Crystal record: Ni4Cu3In7 (P3m1)

The starting structure is that of In (P6_3/mmc), with 3/14 of the In replaced by Cu and 2/7 of the In replaced by Ni in one ordered arrangement.

How was it computed?
We optimised the atoms and lattice with plane-wave PBEsol in GPAW, keeping the symmetry. For comparison we relaxed it with the machine-learned potential PET-OMat-S.

Computing times, on virtual CPUs of a shared server
Method | k-points | One run
PBEsol (GPAW) | 10×10×1 | 3 min on 8 CPUs
PET-OMat-S | n/a | under 1 s on 1 CPU
One run is the wall time to compute the 14-atom cell from scratch, at fixed geometry with those k-points, plus any analysis of its bands, orbitals and charges, which differs between methods.

A machine-learned potential finds that this structure, once disturbed, distorts and gains at least 190 meV per atom. The density of states is a broadened average over interpolated bands, and can be 20% or more from the value at the Fermi level itself. The properties listed below are for a state without spin. A further run found that under PBEsol a magnetic state lies lower, so the missing moment comes from the set-up and isn't that functional's prediction.

Where are the atoms?
The crystal is trigonal (P3m1). Its primitive cell in extended XYZ format, in Å:
14
Lattice="3.4898 0 0 -1.7449 3.0222 0 0 0 25.2056" pbc="T T T"
Ni 0 2.015 0.301
Ni 1.745 1.007 4.788
Ni 0 2.015 23.145
Ni 1.745 1.007 24.346
Cu 0 2.015 3.56
Cu 0 2.015 20.604
Cu 1.745 1.007 21.893
In 1.745 1.007 1.889
In 0 2.015 6.39
In 1.745 1.007 8.876
In 0 2.015 11.438
In 1.745 1.007 13.924
In 0 2.015 16.405
In 1.745 1.007 18.88

What does the calculation predict?
Formation energy (eV/atom): PBEsol gives 0.251, PET-OMat-S gives 0.222
Volume per atom (Å³): PBEsol gives 18.99, PET-OMat-S gives 20.11
Density of states within 0.4 eV of E_F (states/eV per atom): PBEsol gives 0.77

It has no band gap in PBEsol, and the states at the Fermi level are mainly Ni d.

What is known of its stability?
At 0 K, PET-OMat-S finds almost no stiffness against one strain. In PBEsol it is unstable against its elements, as long as it has no moment.